Computed properties of Gd2S2Te (I4/mmm)

Gd2S2Te was modelled from Pr2O2Te (I4/mmm) by replacing O by S, then replacing Pr by Ce, then replacing Ce by Gd.

Structure relaxed by PBEsol in the program VASP. Also run on that structure: the hybrid HSE06 (VASP). Relaxed separately: the machine-learned potential PET-OMat-S.

Computing times, on virtual CPUs of a shared AMD EPYC server
Method | k-points | One run
PBEsol (VASP) | 9×9×9 | 7.2 min on 16 CPUs
HSE06 (VASP) | 5×5×5 | 48 min on 16 CPUs
PET-OMat-S | n/a | under 1 s on 1 CPU
One run is the wall time to compute the 5-atom cell from scratch, at fixed geometry with those k-points, plus any analysis of its bands, orbitals and charges, which differs between methods.

A machine-learned potential finds that this structure, once disturbed, distorts and gains at least 242 meV per atom. Spin-orbit coupling is left out of the properties listed below, though the crystal holds Te. The formation energy's elemental references include the S8 molecule. PBEsol: Without U the 4f levels lie too near the Fermi level. HSE06: An open 4f shell can settle in one of several states. The spins were started parallel, and another order may lie lower.

data_Gd2S2Te
_symmetry_space_group_name_H-M 'I4/mmm'
_symmetry_Int_Tables_number 139
_cell_length_a 4.398
_cell_length_b 4.398
_cell_length_c 13.558
_cell_angle_alpha 90
_cell_angle_beta 90
_cell_angle_gamma 90
loop_
_atom_site_label
_atom_site_fract_x
_atom_site_fract_y
_atom_site_fract_z
S1 0 0.5 0.25
Te1 0 0 0
Gd1 0 0 0.3593

Property | Method and value
Band gap (eV) | PBEsol gives 0.37, HSE06 gives 1.05
Formation energy (eV/atom) | PBEsol gives −1.683, PET-OMat-S gives −1.651
Spin moment per atom (μB) | PBEsol gives 2.80, HSE06 gives 2.80
Volume per atom (Å³) | PBEsol gives 26.22, PET-OMat-S gives 27.52

In PBEsol the valence edge is mainly S p and Te p; the conduction edge is mainly Gd d and Gd s. OFR2 in the program VASP has no result, as it failed a test of convergence. r2SCAN-L in the program VASP has no result, as it failed a test of convergence.

At 0 K, PET-OMat-S finds it unstable against strain.